Relaxed structures: SiC

One point defect at a time was put into SiC: Si-on-C antisite (site 1 of 2); O interstitial. The perfect cell has 36 atoms. Its lattice was held, and the atoms relaxed.

A neutral Si-on-C antisite (site 1 of 2) in SiC (P-6m2), 36-atom cell, relaxed in rev-vdW-DF2 (VASP):
{"group": "R3m", "cell": {"a": 9.292, "c": 19.936}, "sites": [["C", "3a", 0, 0, 0.3052], ["C", "3a", 0, 0, 0.6588], ["C", "9b", 0.2149, 0.1074, 0.1707], ["C", "9b", 0.222, 0.4441, 0.1629], ["C", "9b", 0.2222, 0.1111, 0.8326], ["C", "18c", 0.0003, 0.3341, 0.6574], ["Si", "3a", 0, 0, 0.0773], ["Si", "3a", 0, 0, 0.2043], ["Si", "3a", 0, 0, 0.4991], ["Si", "3a", 0, 0, 0.8384], ["Si", "9b", 0.1063, 0.5532, 0.9892], ["Si", "9b", 0.1078, 0.2156, 0.0024], ["Si", "9b", 0.1111, 0.2222, 0.6613], ["Si", "18c", 0.0006, 0.3338, 0.8359]]}

A neutral O interstitial in SiC (P-6m2), 36-atom cell, spin-polarized, relaxed in rev-vdW-DF2 (VASP):
37
Lattice="-4.6458 -2.6823 6.6453 0 5.3645 6.6453 -4.6458 2.6823 -6.6453" pbc="T T T"
Si -5.1 2.918 -3.609
C -5.862 5.188 -0.473
Si -5.74 1.525 -0.384
C -4.171 2.509 -0.437
Si -4.119 4.368 -0.34
Si -2.609 1.566 -0.131
C -7.283 2.417 -0.086
C -2.797 5.19 0.86
C -5.125 6.535 2.427
C -8.214 1.153 2.568
C -6.654 3.855 2.574
Si -3.373 5.523 2.688
Si -6.62 0.205 3.049
Si -6.627 5.64 3.037
Si -5.037 2.95 3.056
C -5.098 1.156 3.175
Si -3.53 0.251 3.333
Si -8.172 2.93 3.264
C -1.961 1.137 3.399
C -3.553 3.833 3.552
Si -1.937 2.895 3.987
O -7.86 2.748 4.993
C -5.808 5.04 6.207
C -8.972 5.165 6.174
Si -7.392 4.064 6.306
Si -4.21 4.158 6.506
C -2.701 5.136 6.777
Si -1.1 4.212 6.963
Si -4.119 -1.222 7.08
C -5.736 -0.257 7.084
Si -2.553 1.497 7.073
C -4.197 2.413 7.074
Si -5.698 1.503 7.773
C -5.177 1.202 9.784
C -3.513 3.813 10.046
C -6.643 3.842 10.186
Si -5.023 2.914 10.629
